Relaxed structures: IrB3

In IrB3, one B atom in 54 (6-fold site) was replaced by C or Al. All runs used one cell of 72 atoms, in which the atoms and the lattice relaxed.

IrB3 (P63/mmc), relaxed in r2SCAN:
{"group": "P6_3/mmc", "cell": {"a": 2.928, "c": 9.192}, "sites": [["B", "2b", 0, 0, 0.25], ["B", "4f", "1/3", "2/3", 0.6637], ["Ir", "2a", 0, 0, 0]]}

IrB3 (P63/mmc), relaxed in PBEsol:
{"group": "P6_3/mmc", "cell": {"a": 2.908, "c": 9.211}, "sites": [["B", "2b", 0, 0, 0.25], ["B", "4f", "1/3", "2/3", 0.1637], ["Ir", "2a", 0, 0, 0]]}

IrB3 (P63/mmc), relaxed in r2SCAN+D3(BJ):
{"group": "P6_3/mmc", "cell": {"a": 2.914, "c": 9.176}, "sites": [["B", "2b", 0, 0, 0.25], ["B", "4f", "1/3", "2/3", 0.1638], ["Ir", "2a", 0, 0, 0]]}

IrB3 (P63/mmc), relaxed in HSE06:
{"group": "P6_3/mmc", "cell": {"a": 2.92, "c": 9.149}, "sites": [["B", "2b", 0, 0, 0.25], ["B", "4f", "1/3", "2/3", 0.6636], ["Ir", "2a", 0, 0, 0]]}

IrB3 (P63/mmc), relaxed in HSE12:
{"group": "P6_3/mmc", "cell": {"a": 2.918, "c": 9.13}, "sites": [["B", "2b", 0, 0, 0.25], ["B", "4f", "1/3", "2/3", 0.1636], ["Ir", "2a", 0, 0, 0]]}

C substituting for B (6-fold site) in IrB3 (P63/mmc), 1 in 54, relaxed in r2SCAN:
{"group": "P-6m2", "cell": {"a": 8.749, "c": 9.239}, "sites": [["B", "1b", 0, 0, 0.5], ["B", "1c", "1/3", "2/3", 0], ["B", "1d", "1/3", "2/3", 0.5], ["B", "1e", "2/3", "1/3", 0], ["B", "1f", "2/3", "1/3", 0.5], ["B", "6l", 0.3323, 0.0011, 0], ["B", "6m", 0.3338, 0.0001, 0.5], ["B", "6n", 0.109, 0.218, 0.0863], ["B", "6n", 0.1114, 0.5557, 0.0858], ["B", "6n", 0.2222, 0.4444, 0.4141], ["B", "6n", 0.2236, 0.1118, 0.4142], ["B", "6n", 0.4448, 0.2224, 0.0856], ["B", "6n", 0.5553, 0.1107, 0.4141], ["C", "1a", 0, 0, 0], ["Ir", "2g", 0, 0, 0.2575], ["Ir", "2h", "1/3", "2/3", 0.25], ["Ir", "2i", "2/3", "1/3", 0.2507], ["Ir", "12o", 0.0003, 0.3325, 0.2498]]}

C substituting for B (6-fold site) in IrB3 (P63/mmc), 1 in 54, relaxed in PBEsol:
{"group": "P-6m2", "cell": {"a": 8.69, "c": 9.255}, "sites": [["B", "1b", 0, 0, 0.5], ["B", "1c", "1/3", "2/3", 0], ["B", "1d", "1/3", "2/3", 0.5], ["B", "1e", "2/3", "1/3", 0], ["B", "1f", "2/3", "1/3", 0.5], ["B", "6l", 0.3322, 0.0009, 0], ["B", "6m", 0.3338, 0.0001, 0.5], ["B", "6n", 0.1088, 0.2175, 0.0863], ["B", "6n", 0.1113, 0.5557, 0.0858], ["B", "6n", 0.2222, 0.4444, 0.414], ["B", "6n", 0.2236, 0.1118, 0.4142], ["B", "6n", 0.4449, 0.2224, 0.0856], ["B", "6n", 0.5553, 0.1107, 0.414], ["C", "1a", 0, 0, 0], ["Ir", "2g", 0, 0, 0.2565], ["Ir", "2h", "1/3", "2/3", 0.25], ["Ir", "2i", "2/3", "1/3", 0.2507], ["Ir", "12o", 0.0003, 0.3325, 0.2499]]}

C substituting for B (6-fold site) in IrB3 (P63/mmc), 1 in 54, relaxed in r2SCAN+D3(BJ):
{"group": "P-6m2", "cell": {"a": 8.709, "c": 9.222}, "sites": [["B", "1b", 0, 0, 0.5], ["B", "1c", "1/3", "2/3", 0], ["B", "1d", "1/3", "2/3", 0.5], ["B", "1e", "2/3", "1/3", 0], ["B", "1f", "2/3", "1/3", 0.5], ["B", "6l", 0.3323, 0.0011, 0], ["B", "6m", 0.3338, 0.0001, 0.5], ["B", "6n", 0.109, 0.218, 0.0862], ["B", "6n", 0.1114, 0.5557, 0.0858], ["B", "6n", 0.2222, 0.4444, 0.4142], ["B", "6n", 0.2236, 0.1118, 0.4143], ["B", "6n", 0.4448, 0.2224, 0.0855], ["B", "6n", 0.5553, 0.1107, 0.4142], ["C", "1a", 0, 0, 0], ["Ir", "2g", 0, 0, 0.2572], ["Ir", "2h", "1/3", "2/3", 0.25], ["Ir", "2i", "2/3", "1/3", 0.2507], ["Ir", "12o", 0.0003, 0.3325, 0.2498]]}

C substituting for B (6-fold site) in IrB3 (P63/mmc), 1 in 54, relaxed in HSE06:
{"group": "P-6m2", "cell": {"a": 8.724, "c": 9.195}, "sites": [["B", "1b", 0, 0, 0.5], ["B", "1c", "1/3", "2/3", 0], ["B", "1d", "1/3", "2/3", 0.5], ["B", "1e", "2/3", "1/3", 0], ["B", "1f", "2/3", "1/3", 0.5], ["B", "6l", 0.332, 0.0011, 0], ["B", "6m", 0.334, 0.0004, 0.5], ["B", "6n", 0.1086, 0.2172, 0.0862], ["B", "6n", 0.1114, 0.5557, 0.0861], ["B", "6n", 0.2221, 0.4442, 0.414], ["B", "6n", 0.2233, 0.1116, 0.4141], ["B", "6n", 0.4447, 0.2224, 0.0857], ["B", "6n", 0.5553, 0.1106, 0.4142], ["C", "1a", 0, 0, 0], ["Ir", "2g", 0, 0, 0.2571], ["Ir", "2h", "1/3", "2/3", 0.2497], ["Ir", "2i", "2/3", "1/3", 0.2505], ["Ir", "12o", 0.0006, 0.3329, 0.2499]]}

C substituting for B (6-fold site) in IrB3 (P63/mmc), 1 in 54, relaxed in HSE12:
{"group": "P-6m2", "cell": {"a": 8.722, "c": 9.172}, "sites": [["B", "1b", 0, 0, 0.5], ["B", "1c", "1/3", "2/3", 0], ["B", "1d", "1/3", "2/3", 0.5], ["B", "1e", "2/3", "1/3", 0], ["B", "1f", "2/3", "1/3", 0.5], ["B", "6l", 0.3317, 0.0011, 0], ["B", "6m", 0.3342, 0.0006, 0.5], ["B", "6n", 0.1084, 0.2169, 0.0861], ["B", "6n", 0.1114, 0.5557, 0.0863], ["B", "6n", 0.2221, 0.4442, 0.4139], ["B", "6n", 0.2231, 0.1116, 0.4139], ["B", "6n", 0.4447, 0.2224, 0.0858], ["B", "6n", 0.5553, 0.1106, 0.4143], ["C", "1a", 0, 0, 0], ["Ir", "2g", 0, 0, 0.2573], ["Ir", "2h", "1/3", "2/3", 0.2495], ["Ir", "2i", "2/3", "1/3", 0.2502], ["Ir", "12o", 0.0008, 0.3331, 0.2499]]}

Al substituting for B (6-fold site) in IrB3 (P63/mmc), 1 in 54, relaxed in r2SCAN:
{"group": "P-6m2", "cell": {"a": 8.859, "c": 9.195}, "sites": [["Al", "1a", 0, 0, 0], ["B", "1b", 0, 0, 0.5], ["B", "1c", "1/3", "2/3", 0], ["B", "1d", "1/3", "2/3", 0.5], ["B", "1e", "2/3", "1/3", 0], ["B", "1f", "2/3", "1/3", 0.5], ["B", "6l", 0.0001, 0.3376, 0], ["B", "6m", 0.3338, 0.0004, 0.5], ["B", "6n", 0.1112, 0.5556, 0.087], ["B", "6n", 0.125, 0.2501, 0.0879], ["B", "6n", 0.222, 0.111, 0.413], ["B", "6n", 0.2224, 0.4447, 0.4134], ["B", "6n", 0.4448, 0.2224, 0.0868], ["B", "6n", 0.556, 0.1119, 0.414], ["Ir", "2g", 0, 0, 0.2595], ["Ir", "2h", "1/3", "2/3", 0.2514], ["Ir", "2i", "2/3", "1/3", 0.2499], ["Ir", "12o", 0.3361, 0.0006, 0.2505]]}

Al substituting for B (6-fold site) in IrB3 (P63/mmc), 1 in 54, relaxed in PBEsol:
{"group": "P-6m2", "cell": {"a": 8.789, "c": 9.224}, "sites": [["Al", "1a", 0, 0, 0], ["B", "1b", 0, 0, 0.5], ["B", "1c", "1/3", "2/3", 0], ["B", "1d", "1/3", "2/3", 0.5], ["B", "1e", "2/3", "1/3", 0], ["B", "1f", "2/3", "1/3", 0.5], ["B", "6l", 0.338, 0.0009, 0], ["B", "6m", 0.3338, 0.0004, 0.5], ["B", "6n", 0.1114, 0.5557, 0.087], ["B", "6n", 0.1256, 0.2512, 0.0882], ["B", "6n", 0.2222, 0.1111, 0.4132], ["B", "6n", 0.2223, 0.4447, 0.4136], ["B", "6n", 0.4451, 0.2225, 0.0867], ["B", "6n", 0.556, 0.112, 0.4141], ["Ir", "2g", 0, 0, 0.2585], ["Ir", "2h", "1/3", "2/3", 0.2511], ["Ir", "2i", "2/3", "1/3", 0.2501], ["Ir", "12o", 0.336, 0.0007, 0.2507]]}

Al substituting for B (6-fold site) in IrB3 (P63/mmc), 1 in 54, relaxed in r2SCAN+D3(BJ):
{"group": "P-6m2", "cell": {"a": 8.816, "c": 9.182}, "sites": [["Al", "1a", 0, 0, 0], ["B", "1b", 0, 0, 0.5], ["B", "1c", "1/3", "2/3", 0], ["B", "1d", "1/3", "2/3", 0.5], ["B", "1e", "2/3", "1/3", 0], ["B", "1f", "2/3", "1/3", 0.5], ["B", "6l", 0.3375, 0.0001, 0], ["B", "6m", 0.3338, 0.0004, 0.5], ["B", "6n", 0.1112, 0.5556, 0.0869], ["B", "6n", 0.125, 0.2501, 0.0879], ["B", "6n", 0.222, 0.111, 0.4131], ["B", "6n", 0.2223, 0.4447, 0.4135], ["B", "6n", 0.4449, 0.2224, 0.0867], ["B", "6n", 0.556, 0.1119, 0.4141], ["Ir", "2g", 0, 0, 0.2589], ["Ir", "2h", "1/3", "2/3", 0.2514], ["Ir", "2i", "2/3", "1/3", 0.25], ["Ir", "12o", 0.336, 0.0006, 0.2506]]}

Al substituting for B (6-fold site) in IrB3 (P63/mmc), 1 in 54, relaxed in HSE06:
{"group": "P-6m2", "cell": {"a": 8.831, "c": 9.159}, "sites": [["Al", "1a", 0, 0, 0], ["B", "1b", 0, 0, 0.5], ["B", "1c", "1/3", "2/3", 0], ["B", "1d", "1/3", "2/3", 0.5], ["B", "1e", "2/3", "1/3", 0], ["B", "1f", "2/3", "1/3", 0.5], ["B", "6l", 0.0001, 0.3377, 0], ["B", "6m", 0.3338, 0.0004, 0.5], ["B", "6n", 0.111, 0.5555, 0.087], ["B", "6n", 0.1254, 0.2508, 0.0877], ["B", "6n", 0.2219, 0.1109, 0.4129], ["B", "6n", 0.2224, 0.4447, 0.4133], ["B", "6n", 0.4448, 0.2224, 0.087], ["B", "6n", 0.5559, 0.1118, 0.4141], ["Ir", "2g", 0, 0, 0.2604], ["Ir", "2h", "1/3", "2/3", 0.2521], ["Ir", "2i", "2/3", "1/3", 0.2498], ["Ir", "12o", 0.3361, 0.0005, 0.2502]]}

Al substituting for B (6-fold site) in IrB3 (P63/mmc), 1 in 54, relaxed in HSE12:
{"group": "P-6m2", "cell": {"a": 8.825, "c": 9.141}, "sites": [["Al", "1a", 0, 0, 0], ["B", "1b", 0, 0, 0.5], ["B", "1c", "1/3", "2/3", 0], ["B", "1d", "1/3", "2/3", 0.5], ["B", "1e", "2/3", "1/3", 0], ["B", "1f", "2/3", "1/3", 0.5], ["B", "6l", 0.0003, 0.3378, 0], ["B", "6m", 0.3338, 0.0004, 0.5], ["B", "6n", 0.1109, 0.5555, 0.087], ["B", "6n", 0.1254, 0.2507, 0.0874], ["B", "6n", 0.2217, 0.1109, 0.4129], ["B", "6n", 0.2224, 0.4448, 0.4133], ["B", "6n", 0.4446, 0.2223, 0.0871], ["B", "6n", 0.5559, 0.1118, 0.4141], ["Ir", "2g", 0, 0, 0.2608], ["Ir", "2h", "1/3", "2/3", 0.2525], ["Ir", "2i", "2/3", "1/3", 0.2497], ["Ir", "12o", 0.3362, 0.0005, 0.2501]]}
